Crystal record: Na3SiH7 (P4/mbm)

This crystal was modelled from K3SiF7 (P4/mbm) by replacing F by H, then replacing K by Na.

The geometry is from r2SCAN (VASP, 520 eV cutoff) under symmetry constraints. Single-point runs followed with the hybrid HSE06@PBE (GPAW). Values from PBEsol (GPAW) follow a separate relaxation.

Computing times, on virtual CPUs of a shared Intel Xeon server
Method | k-points | One run
r2SCAN (VASP) | 3×3×4 | not given
r2SCAN (GPAW) | 3×3×4 | 1.8 min on 2 CPUs
PBEsol (GPAW) | 3×3×4 | 63 s on 2 CPUs
HSE06@PBE (GPAW) | 2×2×3 | 56 s on 2 CPUs
One run is the wall time to compute the 22-atom cell from scratch, at fixed geometry with those k-points, plus any analysis of its bands, orbitals and charges, which differs between methods.

A machine-learned potential finds that this structure, once disturbed, distorts and gains at least 6 meV per atom.

Method | Band gap (eV) | Formation energy (eV/atom) | Volume per atom (Å³) | Harmonic-mean electron mass (m_e)
r2SCAN | 2.95 | −0.170 | 10.19 | 0.513
HSE06@PBE | 3.33 | n/a | n/a | n/a
PBEsol | 2.19 | −0.128 | 10.16 | 0.500

In r2SCAN the gap is direct; the valence edge is mainly H s; the conduction edge is mainly Na s.

At 0 K, the machine-learned potential PET-MAD-S 1.6 finds it unstable, with imaginary vibration at the zone centre (down to 228i cm⁻¹).

The crystal is tetragonal (P4/mbm). Its primitive cell in POSCAR format:
Na3SiH7
1.0
6.7879 0 0
0 6.7879 0
0 0 4.8671
H Si Na
14 2 6
Direct
0.8844 0.3844 0.7656
0.1156 0.6156 0.7656
0.6156 0.8844 0.7656
0.3844 0.1156 0.7656
0.8844 0.3844 0.2344
0.3844 0.1156 0.2344
0.6156 0.8844 0.2344
0.1156 0.6156 0.2344
0 0 0.5
0.5 0.5 0.5
0.3336 0.8336 0
0.8336 0.6664 0
0.1664 0.3336 0
0.6664 0.1664 0
0 0.5 0
0.5 0 0
0.6814 0.1814 0.5
0.1814 0.3186 0.5
0.8186 0.6814 0.5
0.3186 0.8186 0.5
0.5 0.5 0
0 0 0